Relaxed structures from a DFT study of Br on S's site in MoS2 (P63/mmc)

They can include metastable forms and reference structures, such as a clean host or a free molecule. Learned potentials proposed many of the starting structures, and made any amorphous part.

A periodic cell (BrMo18S35, charge +1), relaxed in r2SCAN+rVV10:
54
Lattice="9.5196 0 0 4.7598 8.2442 0 0 0 12.4361" pbc="T T T"
S 1.59 0.914 1.554
S 4.763 0.914 1.555
S 7.935 0.914 1.555
S 3.177 3.663 1.555
S 6.348 3.663 1.554
S 9.523 3.663 1.555
S 4.762 6.409 1.554
S 7.937 6.41 1.555
S 11.108 6.411 1.556
Mo 3.172 1.827 3.107
Mo 6.343 1.827 3.107
Mo 9.518 1.825 3.107
Mo 4.758 4.574 3.109
Mo 7.929 4.574 3.107
Mo 11.106 4.574 3.107
Mo 6.344 7.319 3.106
Mo 9.517 7.322 3.109
Mo 12.691 7.32 3.107
S 1.593 0.911 4.655
S 4.763 0.915 4.66
S 7.933 0.912 4.655
S 3.177 3.662 4.66
S 6.349 3.663 4.66
S 9.522 3.665 4.656
S 4.764 6.41 4.66
S 7.935 6.41 4.66
S 11.11 6.409 4.66
Br 9.52 1.829 7.55
S 3.194 1.828 7.782
S 6.323 1.829 7.784
S 4.759 4.576 7.792
S 7.918 4.6 7.778
S 11.116 4.596 7.781
S 6.359 7.301 7.778
S 9.518 7.325 7.781
S 12.681 7.303 7.782
Mo 1.619 0.897 9.319
Mo 4.763 0.915 9.336
Mo 7.909 0.898 9.318
Mo 3.17 3.661 9.343
Mo 6.359 3.661 9.341
Mo 9.521 3.699 9.318
Mo 4.765 6.422 9.341
Mo 7.94 6.414 9.339
Mo 11.108 6.412 9.336
S 9.518 1.827 10.825
S 3.164 1.817 10.894
S 6.353 1.817 10.892
S 4.76 4.577 10.891
S 7.947 4.578 10.894
S 11.092 4.574 10.893
S 6.355 7.334 10.894
S 9.521 7.324 10.898
S 12.685 7.334 10.892

A periodic cell (BrMo18S35, charge -1, atomic moments summing to 1.8 μB), relaxed in r2SCAN+rVV10:
54
Lattice="9.5196 0 0 4.7598 8.2442 0 0 0 12.4361" pbc="T T T"
S 1.589 0.913 1.537
S 4.763 0.912 1.539
S 7.937 0.913 1.534
S 3.173 3.663 1.54
S 6.351 3.664 1.542
S 9.523 3.664 1.541
S 4.763 6.41 1.543
S 7.935 6.41 1.541
S 11.11 6.41 1.54
Mo 3.172 1.83 3.091
Mo 6.348 1.825 3.092
Mo 9.517 1.824 3.094
Mo 4.756 4.571 3.096
Mo 7.932 4.577 3.096
Mo 11.106 4.574 3.096
Mo 6.345 7.322 3.096
Mo 9.518 7.322 3.096
Mo 12.693 7.326 3.093
S 1.595 0.914 4.644
S 7.933 0.913 4.648
S 9.522 3.664 4.649
S 4.763 0.915 4.65
S 3.173 3.66 4.652
S 6.352 3.659 4.651
S 4.762 6.411 4.653
S 7.935 6.41 4.652
S 11.11 6.411 4.653
Br 9.499 1.819 7.445
S 3.183 1.82 7.809
S 6.332 1.82 7.799
S 4.763 4.583 7.797
S 7.915 4.601 7.783
S 11.104 4.587 7.806
S 6.356 7.301 7.783
S 9.512 7.32 7.804
S 12.682 7.305 7.787
Mo 4.767 0.912 9.349
Mo 7.911 0.883 9.34
Mo 3.189 3.671 9.345
Mo 6.356 3.673 9.345
Mo 4.765 6.419 9.347
Mo 11.111 6.413 9.349
Mo 1.638 0.863 9.368
Mo 9.496 3.74 9.37
Mo 7.926 6.406 9.362
S 9.526 1.838 10.833
S 3.182 1.833 10.908
S 6.357 1.825 10.9
S 4.764 4.581 10.9
S 7.918 4.591 10.919
S 11.113 4.579 10.905
S 6.352 7.313 10.922
S 9.521 7.322 10.912
S 12.689 7.327 10.91

A periodic cell (BrMo18S35, atomic moments summing to 0.9 μB), relaxed in r2SCAN+rVV10:
54
Lattice="9.5196 0 0 4.7598 8.2442 0 0 0 12.4361" pbc="T T T"
S 1.59 0.912 1.543
S 4.763 0.912 1.544
S 7.936 0.913 1.542
S 3.178 3.663 1.544
S 6.351 3.662 1.544
S 9.524 3.662 1.545
S 4.764 6.407 1.545
S 7.937 6.409 1.545
S 11.11 6.41 1.542
Mo 3.172 1.827 3.096
Mo 6.345 1.827 3.096
Mo 9.518 1.824 3.097
Mo 4.76 4.571 3.099
Mo 7.931 4.574 3.098
Mo 11.108 4.575 3.096
Mo 6.346 7.319 3.097
Mo 9.519 7.319 3.098
Mo 12.692 7.32 3.095
S 1.594 0.91 4.645
S 7.933 0.911 4.644
S 9.525 3.666 4.647
S 4.763 0.913 4.651
S 3.176 3.661 4.652
S 6.351 3.659 4.652
S 4.763 6.408 4.652
S 7.936 6.409 4.652
S 11.112 6.41 4.651
Br 9.459 1.884 7.477
S 3.164 1.814 7.814
S 6.315 1.827 7.79
S 4.763 4.573 7.798
S 7.908 4.602 7.777
S 11.125 4.602 7.79
S 6.361 7.313 7.798
S 9.511 7.327 7.799
S 12.685 7.311 7.795
Mo 7.905 0.916 9.322
Mo 3.179 3.665 9.348
Mo 6.357 3.656 9.346
Mo 9.515 3.709 9.316
Mo 4.775 6.413 9.348
Mo 11.109 6.418 9.343
Mo 1.635 0.867 9.397
Mo 4.761 0.917 9.353
Mo 7.935 6.404 9.358
S 9.522 1.834 10.832
S 3.182 1.832 10.921
S 6.356 1.817 10.904
S 4.764 4.574 10.899
S 7.947 4.568 10.902
S 11.098 4.578 10.893
S 6.359 7.298 10.925
S 9.523 7.321 10.908
S 12.692 7.337 10.891

A periodic cell (BrMo38S75, charge +1), relaxed in r2SCAN+rVV10:
114
Lattice="-11.1062 -8.2442 0 1.5866 -13.7404 0 -3.1732 -5.4962 12.4361" pbc="T T T"
S -7.932 -21.07 1.548
S -9.52 -18.32 1.548
S -6.345 -18.32 1.548
S -7.932 -15.571 1.549
S -3.176 -12.825 1.55
S -0.002 -12.826 1.548
S -11.107 -10.08 1.549
S -1.59 -10.076 1.549
S -4.76 -15.573 1.55
S -1.589 -15.575 1.55
S -9.52 -12.826 1.551
S -6.347 -12.826 1.55
S -7.933 -10.079 1.55
S -4.761 -10.077 1.552
S -6.345 -7.329 1.551
S -3.174 -7.329 1.552
S -0.002 -7.328 1.55
S -4.76 -4.581 1.552
S -1.588 -4.581 1.552
Mo -9.52 -20.154 3.101
Mo -6.345 -20.152 3.103
Mo -7.932 -17.404 3.102
Mo -4.76 -17.405 3.106
Mo -9.52 -14.658 3.106
Mo -6.347 -14.657 3.106
Mo -3.174 -14.657 3.106
Mo -0.001 -14.66 3.103
Mo -11.107 -11.91 3.107
Mo -7.934 -11.911 3.106
Mo -4.762 -11.909 3.106
Mo -1.59 -11.908 3.103
Mo -9.52 -9.164 3.103
Mo -6.348 -9.162 3.107
Mo -3.174 -9.161 3.107
Mo -0.003 -9.16 3.103
Mo -4.76 -6.413 3.107
Mo -1.587 -6.413 3.107
Mo -3.174 -3.666 3.107
S -7.929 -21.072 4.652
S -9.52 -18.316 4.652
S -6.347 -18.321 4.659
S -3.174 -18.321 4.662
S -11.107 -15.574 4.661
S -7.933 -15.574 4.66
S -4.76 -15.573 4.661
S -1.587 -15.574 4.66
S -9.52 -12.826 4.661
S -6.347 -12.825 4.661
S -3.174 -12.825 4.66
S -0.005 -12.828 4.652
S -11.107 -10.078 4.66
S -7.934 -10.078 4.661
S -4.761 -10.077 4.662
S -1.587 -10.077 4.66
S -6.347 -7.328 4.661
S -3.174 -7.329 4.663
S -1.587 -4.581 4.662
Br -9.52 -20.152 7.532
S -11.127 -22.928 7.776
S -6.314 -20.156 7.775
S -11.121 -17.373 7.775
S -7.92 -17.375 7.776
S -4.764 -17.409 7.783
S -1.595 -17.412 7.783
S -6.345 -14.651 7.783
S -3.186 -14.664 7.781
S -12.697 -14.646 7.783
S -9.521 -14.643 7.781
S -11.11 -11.904 7.783
S -7.93 -11.914 7.783
S -4.767 -11.91 7.783
S -1.621 -11.911 7.776
S -9.501 -9.188 7.775
S -6.335 -9.167 7.781
S -3.169 -9.161 7.783
S -4.751 -6.415 7.783
Mo -9.521 -23.808 9.335
Mo -11.141 -21.088 9.313
Mo -7.899 -21.089 9.313
Mo -12.686 -18.324 9.335
Mo -9.521 -18.279 9.313
Mo -6.354 -18.325 9.335
Mo -3.177 -18.326 9.341
Mo -11.109 -15.559 9.336
Mo -7.933 -15.56 9.336
Mo -4.767 -15.576 9.34
Mo -1.598 -15.581 9.336
Mo -12.697 -12.819 9.341
Mo -9.52 -12.817 9.34
Mo -6.347 -12.824 9.343
Mo -3.185 -12.829 9.337
Mo -7.924 -10.084 9.336
Mo -4.755 -10.08 9.34
Mo -6.335 -7.334 9.336
Mo -3.168 -7.328 9.341
S -9.52 -20.152 10.813
S -11.118 -22.891 10.887
S -7.924 -22.891 10.887
S -12.69 -20.166 10.887
S -6.35 -20.167 10.886
S -11.094 -17.399 10.887
S -7.948 -17.401 10.887
S -4.77 -17.412 10.894
S -1.593 -17.406 10.898
S -12.692 -14.651 10.898
S -6.349 -14.656 10.899
S -3.181 -14.662 10.896
S -9.522 -14.648 10.896
S -11.109 -11.897 10.894
S -7.933 -11.907 10.899
S -4.76 -11.91 10.899
S -6.34 -9.164 10.896
S -3.164 -9.165 10.894
S -4.757 -6.417 10.898

A periodic cell (BrMo38S75, charge -1, atomic moments summing to 1.7 μB), relaxed in r2SCAN+rVV10:
114
Lattice="-11.1062 -8.2442 0 1.5866 -13.7404 0 -3.1732 -5.4962 12.4361" pbc="T T T"
S -7.931 -21.07 1.549
S -9.521 -18.318 1.549
S -0.003 -12.826 1.548
S -6.344 -18.318 1.553
S -7.932 -15.569 1.553
S -4.761 -15.572 1.555
S -1.589 -15.575 1.554
S -9.519 -12.825 1.558
S -6.347 -12.825 1.556
S -3.177 -12.825 1.555
S -11.106 -10.079 1.553
S -7.931 -10.078 1.555
S -4.761 -10.076 1.557
S -1.59 -10.075 1.553
S -6.344 -7.328 1.556
S -3.174 -7.327 1.558
S -0.002 -7.327 1.555
S -4.759 -4.58 1.557
S -1.587 -4.581 1.558
Mo -9.521 -20.153 3.103
Mo -6.346 -20.152 3.107
Mo -7.933 -17.403 3.106
Mo -4.76 -17.403 3.112
Mo -9.52 -14.657 3.112
Mo -6.347 -14.657 3.113
Mo -3.175 -14.657 3.111
Mo -0.001 -14.658 3.106
Mo -11.106 -11.909 3.113
Mo -7.934 -11.909 3.113
Mo -4.762 -11.908 3.113
Mo -1.588 -11.909 3.106
Mo -9.52 -9.162 3.107
Mo -6.347 -9.161 3.113
Mo -3.175 -9.16 3.113
Mo -0.002 -9.16 3.107
Mo -4.76 -6.412 3.114
Mo -1.587 -6.412 3.114
Mo -3.174 -3.665 3.114
S -7.929 -21.071 4.656
S -9.52 -18.316 4.655
S -6.349 -18.32 4.667
S -3.174 -18.32 4.67
S -11.107 -15.574 4.668
S -7.933 -15.574 4.668
S -4.76 -15.572 4.67
S -1.587 -15.571 4.668
S -9.519 -12.825 4.67
S -6.347 -12.825 4.67
S -3.174 -12.824 4.668
S -0.005 -12.827 4.655
S -11.107 -10.074 4.667
S -7.934 -10.076 4.668
S -4.761 -10.076 4.67
S -1.586 -10.078 4.667
S -6.348 -7.327 4.669
S -3.174 -7.328 4.67
S -1.587 -4.58 4.67
Br -9.536 -20.163 7.437
S -11.123 -22.924 7.792
S -6.327 -20.159 7.799
S -11.118 -17.381 7.796
S -7.928 -17.384 7.799
S -4.759 -17.404 7.799
S -1.59 -17.409 7.798
S -12.698 -14.653 7.799
S -9.522 -14.654 7.803
S -6.346 -14.654 7.801
S -3.179 -14.659 7.799
S -11.107 -11.911 7.801
S -7.934 -11.915 7.802
S -4.767 -11.909 7.801
S -1.613 -11.912 7.795
S -9.506 -9.181 7.797
S -6.347 -9.164 7.802
S -3.178 -9.16 7.8
S -4.759 -6.413 7.798
Mo -12.695 -18.317 9.35
Mo -6.345 -18.319 9.35
Mo -9.522 -23.819 9.351
Mo -11.159 -21.104 9.354
Mo -7.876 -21.109 9.369
Mo -3.174 -18.321 9.355
Mo -9.526 -18.249 9.37
Mo -11.115 -15.568 9.357
Mo -7.931 -15.567 9.357
Mo -4.76 -15.573 9.356
Mo -1.591 -15.578 9.353
Mo -12.695 -12.825 9.356
Mo -9.522 -12.827 9.358
Mo -6.348 -12.825 9.358
Mo -3.18 -12.825 9.355
Mo -7.934 -10.085 9.358
Mo -4.763 -10.076 9.357
Mo -6.341 -7.329 9.356
Mo -3.176 -7.328 9.356
S -9.521 -20.152 10.836
S -11.114 -22.908 10.913
S -7.929 -22.915 10.92
S -12.701 -20.154 10.911
S -6.335 -20.151 10.916
S -11.119 -17.392 10.919
S -7.926 -17.395 10.918
S -4.761 -17.406 10.908
S -1.59 -17.406 10.911
S -12.699 -14.653 10.913
S -9.522 -14.655 10.914
S -6.345 -14.656 10.913
S -3.176 -14.658 10.911
S -11.109 -11.908 10.909
S -7.934 -11.914 10.915
S -4.762 -11.909 10.913
S -6.346 -9.162 10.913
S -3.174 -9.162 10.908
S -4.759 -6.412 10.912

A periodic cell (BrMo38S75, atomic moments summing to 0.9 μB), relaxed in r2SCAN+rVV10:
114
Lattice="-11.1062 -8.2442 0 1.5866 -13.7404 0 -3.1732 -5.4962 12.4361" pbc="T T T"
S -9.52 -18.319 1.548
S -0.002 -12.825 1.549
S -7.932 -21.07 1.55
S -6.344 -18.32 1.552
S -7.931 -15.569 1.552
S -4.761 -15.572 1.554
S -1.589 -15.576 1.553
S -9.519 -12.825 1.556
S -6.347 -12.825 1.555
S -3.177 -12.824 1.554
S -11.106 -10.08 1.552
S -7.932 -10.078 1.554
S -4.761 -10.076 1.556
S -1.59 -10.075 1.552
S -6.345 -7.329 1.555
S -3.174 -7.328 1.557
S -0.001 -7.326 1.554
S -4.759 -4.581 1.557
S -1.587 -4.581 1.557
Mo -9.521 -20.153 3.103
Mo -6.345 -20.152 3.107
Mo -7.931 -17.403 3.103
Mo -4.76 -17.404 3.111
Mo -9.52 -14.657 3.11
Mo -6.347 -14.656 3.111
Mo -3.174 -14.657 3.11
Mo -0.001 -14.66 3.104
Mo -11.106 -11.91 3.112
Mo -7.933 -11.909 3.111
Mo -4.762 -11.908 3.112
Mo -1.59 -11.908 3.106
Mo -9.52 -9.163 3.107
Mo -6.347 -9.161 3.112
Mo -3.174 -9.161 3.111
Mo -0.002 -9.159 3.106
Mo -4.761 -6.413 3.113
Mo -1.587 -6.412 3.112
Mo -3.174 -3.666 3.112
S -7.93 -21.071 4.655
S -9.519 -18.314 4.652
S -6.348 -18.32 4.664
S -3.174 -18.32 4.668
S -11.106 -15.574 4.665
S -7.933 -15.573 4.665
S -4.759 -15.572 4.666
S -1.586 -15.572 4.665
S -9.52 -12.826 4.667
S -6.347 -12.824 4.668
S -3.173 -12.824 4.665
S -0.006 -12.829 4.653
S -11.107 -10.076 4.665
S -7.934 -10.077 4.667
S -4.761 -10.076 4.668
S -1.586 -10.077 4.664
S -6.348 -7.327 4.667
S -3.174 -7.329 4.668
S -1.587 -4.58 4.668
Br -9.595 -20.107 7.466
S -11.126 -22.924 7.79
S -6.34 -20.163 7.811
S -11.132 -17.368 7.783
S -7.922 -17.374 7.789
S -4.765 -17.404 7.796
S -1.597 -17.407 7.795
S -3.186 -14.657 7.791
S -12.703 -14.645 7.793
S -9.526 -14.642 7.792
S -6.348 -14.648 7.795
S -11.111 -11.903 7.797
S -7.936 -11.907 7.799
S -4.774 -11.904 7.797
S -1.629 -11.903 7.784
S -9.509 -9.164 7.807
S -6.349 -9.158 7.808
S -3.181 -9.156 7.796
S -4.763 -6.411 7.799
Mo -11.149 -21.076 9.319
Mo -12.694 -18.318 9.344
Mo -9.534 -18.273 9.32
Mo -6.353 -18.315 9.35
Mo -11.116 -15.558 9.347
Mo -7.938 -15.559 9.347
Mo -1.599 -15.573 9.346
Mo -3.188 -12.822 9.348
Mo -9.525 -23.813 9.35
Mo -7.88 -21.105 9.405
Mo -3.179 -18.32 9.354
Mo -4.765 -15.571 9.35
Mo -12.698 -12.819 9.352
Mo -9.525 -12.818 9.354
Mo -6.352 -12.822 9.356
Mo -7.934 -10.085 9.363
Mo -4.763 -10.075 9.356
Mo -6.34 -7.324 9.363
Mo -3.175 -7.323 9.353
S -9.524 -20.147 10.832
S -11.119 -22.887 10.894
S -7.93 -22.922 10.931
S -12.693 -20.159 10.898
S -6.329 -20.143 10.929
S -11.101 -17.398 10.899
S -7.949 -17.398 10.895
S -4.768 -17.401 10.906
S -1.593 -17.399 10.907
S -9.527 -14.651 10.906
S -6.352 -14.656 10.908
S -3.181 -14.654 10.905
S -12.697 -14.649 10.909
S -11.114 -11.902 10.907
S -7.936 -11.915 10.915
S -4.765 -11.907 10.911
S -6.344 -9.161 10.916
S -3.17 -9.16 10.905
S -4.755 -6.408 10.915

A periodic cell (BrMo18S35, charge +1), relaxed in HSE06:
54
Lattice="9.5196 0 0 4.7598 8.2442 0 0 0 12.4361" pbc="T T T"
S 1.588 0.913 1.573
S 4.761 0.913 1.574
S 7.934 0.913 1.574
S 3.175 3.662 1.574
S 6.347 3.662 1.573
S 9.521 3.662 1.574
S 4.76 6.408 1.573
S 7.935 6.409 1.574
S 11.107 6.409 1.575
Mo 3.172 1.827 3.107
Mo 6.343 1.827 3.107
Mo 9.517 1.825 3.107
Mo 4.758 4.573 3.109
Mo 7.929 4.574 3.107
Mo 11.106 4.574 3.107
Mo 6.344 7.319 3.106
Mo 9.517 7.322 3.109
Mo 12.691 7.32 3.107
S 1.591 0.909 4.636
S 4.761 0.914 4.641
S 7.931 0.911 4.636
S 3.175 3.661 4.641
S 6.348 3.662 4.642
S 9.521 3.664 4.637
S 4.762 6.409 4.641
S 7.933 6.409 4.641
S 11.108 6.408 4.641
Br 9.521 1.83 7.569
S 3.196 1.829 7.801
S 6.325 1.83 7.803
S 4.761 4.577 7.811
S 7.919 4.601 7.796
S 11.118 4.597 7.799
S 6.361 7.303 7.797
S 9.52 7.326 7.8
S 12.682 7.304 7.801
Mo 1.619 0.897 9.319
Mo 4.763 0.916 9.336
Mo 7.909 0.898 9.318
Mo 3.17 3.661 9.343
Mo 6.359 3.661 9.341
Mo 9.521 3.699 9.318
Mo 4.765 6.422 9.341
Mo 7.94 6.414 9.339
Mo 11.108 6.412 9.336
S 9.52 1.829 10.807
S 3.166 1.818 10.875
S 6.355 1.818 10.873
S 4.762 4.579 10.872
S 7.948 4.58 10.875
S 11.093 4.576 10.875
S 6.357 7.335 10.875
S 9.522 7.325 10.879
S 12.687 7.335 10.873

A periodic cell (BrMo18S35, net moment 1 μB), relaxed in HSE06:
54
Lattice="9.5196 0 0 4.7598 8.2442 0 0 0 12.4361" pbc="T T T"
S 1.589 0.912 1.562
S 4.762 0.911 1.562
S 7.936 0.912 1.562
S 3.177 3.661 1.563
S 6.348 3.661 1.563
S 9.523 3.661 1.563
S 4.762 6.406 1.564
S 7.936 6.408 1.563
S 11.108 6.409 1.562
Mo 3.173 1.825 3.096
Mo 6.344 1.825 3.095
Mo 9.519 1.825 3.096
Mo 4.759 4.572 3.099
Mo 7.931 4.574 3.096
Mo 11.108 4.574 3.095
Mo 6.346 7.319 3.096
Mo 9.519 7.321 3.097
Mo 12.692 7.318 3.095
S 1.593 0.909 4.626
S 4.762 0.912 4.631
S 7.931 0.908 4.623
S 3.176 3.659 4.632
S 6.349 3.659 4.631
S 9.524 3.666 4.623
S 4.762 6.408 4.633
S 7.936 6.408 4.631
S 11.11 6.408 4.631
Br 9.45 1.886 7.495
S 3.168 1.821 7.84
S 6.317 1.829 7.812
S 4.767 4.571 7.809
S 7.911 4.605 7.803
S 11.126 4.604 7.807
S 6.351 7.312 7.822
S 9.508 7.332 7.821
S 12.685 7.306 7.808
Mo 7.909 0.905 9.319
Mo 3.182 3.685 9.345
Mo 6.357 3.66 9.346
Mo 9.52 3.714 9.32
Mo 4.758 6.401 9.344
Mo 11.106 6.419 9.341
Mo 1.649 0.857 9.413
Mo 4.765 0.921 9.357
Mo 7.931 6.405 9.358
S 9.528 1.833 10.814
S 3.193 1.847 10.903
S 6.366 1.82 10.882
S 4.769 4.573 10.885
S 7.95 4.569 10.881
S 11.101 4.582 10.871
S 6.349 7.285 10.911
S 9.521 7.324 10.887
S 12.691 7.336 10.87

A periodic cell (BrMo18S35, charge -1, net moment 2 μB), relaxed in HSE06:
54
Lattice="9.5196 0 0 4.7598 8.2442 0 0 0 12.4361" pbc="T T T"
S 1.588 0.912 1.557
S 4.761 0.912 1.558
S 7.935 0.912 1.556
S 3.175 3.663 1.56
S 6.348 3.663 1.56
S 9.521 3.663 1.559
S 4.761 6.409 1.561
S 7.935 6.41 1.56
S 11.107 6.409 1.56
Mo 3.173 1.827 3.091
Mo 6.345 1.826 3.091
Mo 9.518 1.825 3.092
Mo 4.758 4.573 3.096
Mo 7.93 4.575 3.094
Mo 11.107 4.574 3.094
Mo 6.346 7.321 3.093
Mo 9.518 7.322 3.095
Mo 12.691 7.322 3.093
S 1.594 0.911 4.621
S 4.762 0.914 4.629
S 7.93 0.911 4.62
S 3.174 3.66 4.63
S 6.35 3.658 4.63
S 9.521 3.665 4.623
S 4.761 6.41 4.63
S 7.935 6.409 4.63
S 11.108 6.41 4.631
Br 9.495 1.815 7.458
S 3.185 1.823 7.828
S 6.332 1.825 7.818
S 4.764 4.581 7.805
S 7.916 4.601 7.813
S 11.113 4.589 7.825
S 6.355 7.301 7.814
S 9.515 7.322 7.831
S 12.684 7.304 7.81
Mo 7.891 0.875 9.35
Mo 3.2 3.677 9.342
Mo 6.341 3.674 9.344
Mo 4.762 6.401 9.345
Mo 1.653 0.859 9.378
Mo 4.767 0.918 9.352
Mo 9.508 3.76 9.379
Mo 7.927 6.409 9.362
Mo 11.116 6.413 9.352
S 9.526 1.839 10.812
S 3.188 1.841 10.889
S 6.352 1.833 10.884
S 4.764 4.579 10.888
S 7.908 4.59 10.899
S 11.128 4.585 10.89
S 6.344 7.303 10.9
S 9.522 7.325 10.885
S 12.696 7.321 10.89

A periodic cell (BrMo18S35, net moment 1 μB), relaxed in HSE06:
54
Lattice="9.5196 0 0 4.7598 8.2442 0 0 0 12.4361" pbc="T T T"
S 1.588 0.913 1.563
S 4.761 0.912 1.564
S 7.934 0.913 1.563
S 3.176 3.662 1.564
S 6.346 3.661 1.564
S 9.521 3.661 1.563
S 4.761 6.407 1.564
S 7.935 6.409 1.563
S 11.106 6.408 1.565
Mo 3.172 1.826 3.097
Mo 6.343 1.825 3.097
Mo 9.518 1.825 3.097
Mo 4.758 4.573 3.1
Mo 7.93 4.574 3.096
Mo 11.105 4.574 3.098
Mo 6.345 7.319 3.096
Mo 9.517 7.321 3.1
Mo 12.691 7.32 3.097
S 1.592 0.908 4.625
S 4.761 0.913 4.633
S 7.931 0.91 4.626
S 3.175 3.66 4.633
S 6.348 3.66 4.633
S 9.52 3.665 4.627
S 4.762 6.409 4.633
S 7.933 6.408 4.632
S 11.109 6.408 4.633
Br 9.58 1.868 7.497
S 3.199 1.829 7.81
S 6.341 1.82 7.822
S 4.754 4.572 7.812
S 7.913 4.603 7.801
S 11.121 4.6 7.808
S 6.359 7.297 7.802
S 9.528 7.329 7.817
S 12.682 7.324 7.822
Mo 1.626 0.894 9.319
Mo 3.17 3.66 9.347
Mo 6.35 3.67 9.343
Mo 9.522 3.706 9.316
Mo 4.769 6.407 9.343
Mo 7.942 6.415 9.344
Mo 4.761 0.921 9.351
Mo 7.868 0.878 9.402
Mo 11.113 6.407 9.351
S 9.515 1.826 10.811
S 3.155 1.818 10.882
S 6.322 1.84 10.905
S 4.757 4.574 10.878
S 7.938 4.579 10.871
S 11.088 4.566 10.88
S 6.351 7.326 10.872
S 9.52 7.324 10.884
S 12.692 7.296 10.904

A periodic cell (BrMo18S35, charge +1), relaxed in DD-RSH-CAM:
54
Lattice="9.5196 0 0 4.7598 8.2442 0 0 0 12.4361" pbc="T T T"
S 1.589 0.913 1.574
S 4.761 0.913 1.574
S 7.934 0.913 1.575
S 3.175 3.662 1.574
S 6.347 3.662 1.574
S 9.521 3.662 1.575
S 4.761 6.408 1.573
S 7.935 6.409 1.574
S 11.107 6.41 1.575
Mo 3.172 1.826 3.107
Mo 6.343 1.827 3.107
Mo 9.517 1.825 3.107
Mo 4.757 4.573 3.109
Mo 7.929 4.574 3.107
Mo 11.106 4.574 3.107
Mo 6.344 7.319 3.106
Mo 9.517 7.322 3.109
Mo 12.691 7.319 3.107
S 1.591 0.91 4.635
S 4.761 0.914 4.64
S 7.931 0.911 4.636
S 3.176 3.661 4.641
S 6.348 3.662 4.641
S 9.521 3.664 4.636
S 4.763 6.409 4.64
S 7.933 6.409 4.641
S 11.109 6.409 4.641
Br 9.521 1.83 7.569
S 3.195 1.829 7.802
S 6.325 1.83 7.803
S 4.761 4.577 7.811
S 7.919 4.601 7.797
S 11.118 4.597 7.8
S 6.36 7.302 7.797
S 9.52 7.326 7.8
S 12.682 7.304 7.801
Mo 1.619 0.897 9.319
Mo 4.763 0.916 9.336
Mo 7.909 0.898 9.318
Mo 3.17 3.661 9.343
Mo 6.36 3.661 9.341
Mo 9.521 3.699 9.318
Mo 4.766 6.422 9.341
Mo 7.94 6.414 9.339
Mo 11.108 6.412 9.336
S 9.519 1.828 10.806
S 3.166 1.818 10.874
S 6.354 1.818 10.872
S 4.762 4.579 10.872
S 7.948 4.579 10.874
S 11.093 4.575 10.874
S 6.356 7.335 10.874
S 9.522 7.325 10.879
S 12.687 7.335 10.873

A periodic cell (BrMo18S35, net moment 1 μB), relaxed in DD-RSH-CAM:
54
Lattice="9.5196 0 0 4.7598 8.2442 0 0 0 12.4361" pbc="T T T"
S 1.589 0.912 1.562
S 4.762 0.912 1.563
S 7.936 0.912 1.562
S 3.177 3.662 1.564
S 6.348 3.661 1.563
S 9.523 3.661 1.563
S 4.762 6.406 1.564
S 7.936 6.408 1.564
S 11.108 6.409 1.562
Mo 3.173 1.825 3.096
Mo 6.344 1.825 3.095
Mo 9.519 1.824 3.096
Mo 4.759 4.572 3.099
Mo 7.931 4.574 3.096
Mo 11.108 4.574 3.095
Mo 6.346 7.319 3.096
Mo 9.519 7.32 3.097
Mo 12.692 7.318 3.095
S 1.593 0.909 4.625
S 4.763 0.913 4.631
S 7.931 0.908 4.623
S 3.176 3.659 4.632
S 6.35 3.659 4.631
S 9.524 3.666 4.623
S 4.762 6.408 4.632
S 7.936 6.408 4.631
S 11.11 6.408 4.63
Br 9.45 1.885 7.495
S 3.168 1.821 7.842
S 6.317 1.828 7.813
S 4.767 4.571 7.809
S 7.911 4.606 7.803
S 11.125 4.604 7.807
S 6.351 7.312 7.822
S 9.507 7.332 7.821
S 12.685 7.306 7.809
Mo 7.909 0.904 9.319
Mo 3.182 3.686 9.345
Mo 6.358 3.66 9.346
Mo 9.52 3.714 9.319
Mo 4.758 6.4 9.344
Mo 11.106 6.419 9.341
Mo 1.65 0.857 9.414
Mo 4.765 0.921 9.357
Mo 7.931 6.406 9.358
S 9.527 1.832 10.812
S 3.194 1.848 10.904
S 6.367 1.819 10.881
S 4.769 4.572 10.885
S 7.95 4.568 10.881
S 11.1 4.582 10.871
S 6.349 7.284 10.912
S 9.521 7.324 10.886
S 12.691 7.335 10.87

A periodic cell (BrMo18S35, charge -1, net moment 2 μB), relaxed in DD-RSH-CAM:
54
Lattice="9.5196 0 0 4.7598 8.2442 0 0 0 12.4361" pbc="T T T"
S 1.588 0.913 1.557
S 4.761 0.912 1.558
S 7.935 0.913 1.556
S 3.175 3.663 1.56
S 6.348 3.663 1.56
S 9.522 3.663 1.559
S 4.761 6.409 1.562
S 7.935 6.41 1.56
S 11.107 6.409 1.56
Mo 3.172 1.828 3.091
Mo 6.345 1.825 3.091
Mo 9.517 1.825 3.092
Mo 4.758 4.573 3.096
Mo 7.93 4.575 3.094
Mo 11.107 4.574 3.094
Mo 6.346 7.321 3.093
Mo 9.517 7.322 3.095
Mo 12.69 7.322 3.092
S 1.594 0.911 4.62
S 4.762 0.914 4.629
S 7.93 0.912 4.62
S 3.174 3.66 4.63
S 6.35 3.659 4.629
S 9.521 3.665 4.623
S 4.761 6.41 4.63
S 7.934 6.41 4.629
S 11.109 6.41 4.63
Br 9.496 1.816 7.458
S 3.185 1.824 7.829
S 6.331 1.825 7.819
S 4.764 4.581 7.806
S 7.915 4.601 7.814
S 11.113 4.589 7.825
S 6.354 7.301 7.814
S 9.514 7.322 7.831
S 12.684 7.304 7.811
Mo 7.891 0.875 9.35
Mo 3.201 3.677 9.342
Mo 6.34 3.674 9.344
Mo 4.761 6.4 9.345
Mo 1.654 0.86 9.378
Mo 4.767 0.917 9.351
Mo 9.51 3.76 9.379
Mo 7.927 6.409 9.362
Mo 11.116 6.413 9.351
S 9.525 1.839 10.81
S 3.189 1.841 10.89
S 6.351 1.833 10.884
S 4.764 4.579 10.888
S 7.907 4.59 10.898
S 11.129 4.585 10.89
S 6.344 7.303 10.9
S 9.522 7.325 10.885
S 12.696 7.321 10.89
